Relaxed structures: CdSnO2

In CdSnO2, every Cd atom was replaced by Mg or Zn. Each began in the structure of CdSnO2, and the atoms and the lattice relaxed within its symmetry.

CdSnO2 (Pmm2), unstable to distortion according to a learned potential, relaxed in PBE+D3(BJ) (GPAW):
{"group": "Pmm2", "cell": {"a": 5.633, "b": 5.691, "c": 8.251}, "sites": [["Cd", "1b", 0, 0.5, 0.0971], ["Cd", "1b", 0, 0.5, 0.6325], ["Cd", "1c", 0.5, 0, 0.6304], ["Cd", "1d", 0.5, 0.5, 0.8814], ["O", "4i", 0.2493, 0.2341, 0.9807], ["O", "4i", 0.2543, 0.2557, 0.5169], ["Sn", "1a", 0, 0, 0.3972], ["Sn", "1a", 0, 0, 0.8626], ["Sn", "1c", 0.5, 0, 0.1169], ["Sn", "1d", 0.5, 0.5, 0.3917]]}

MgSnO2 (Pmm2), unstable to distortion according to a learned potential, relaxed in PBE+D3(BJ) (GPAW):
{"group": "Pmm2", "cell": {"a": 5.507, "b": 5.512, "c": 8.559}, "sites": [["Mg", "1b", 0, 0.5, 0.0522], ["Mg", "1b", 0, 0.5, 0.5767], ["Mg", "1c", 0.5, 0, 0.5707], ["Mg", "1d", 0.5, 0.5, 0.9537], ["O", "4i", 0.2494, 0.2483, 0.9932], ["O", "4i", 0.2517, 0.2536, 0.5225], ["Sn", "1a", 0, 0, 0.3958], ["Sn", "1a", 0, 0, 0.8708], ["Sn", "1c", 0.5, 0, 0.123], ["Sn", "1d", 0.5, 0.5, 0.3943]]}

MgSnO2 (Pmm2), held on the lattice of CdSnO2, relaxed in PBE+D3(BJ) (GPAW):
{"group": "Pmm2", "cell": {"a": 5.633, "b": 5.691, "c": 8.251}, "sites": [["Mg", "1b", 0, 0.5, 0.0434], ["Mg", "1b", 0, 0.5, 0.5717], ["Mg", "1c", 0.5, 0, 0.5635], ["Mg", "1d", 0.5, 0.5, 0.9626], ["O", "4i", 0.2497, 0.2509, 0.9936], ["O", "4i", 0.2519, 0.2546, 0.5246], ["Sn", "1a", 0, 0, 0.3978], ["Sn", "1a", 0, 0, 0.8704], ["Sn", "1c", 0.5, 0, 0.1213], ["Sn", "1d", 0.5, 0.5, 0.3967]]}
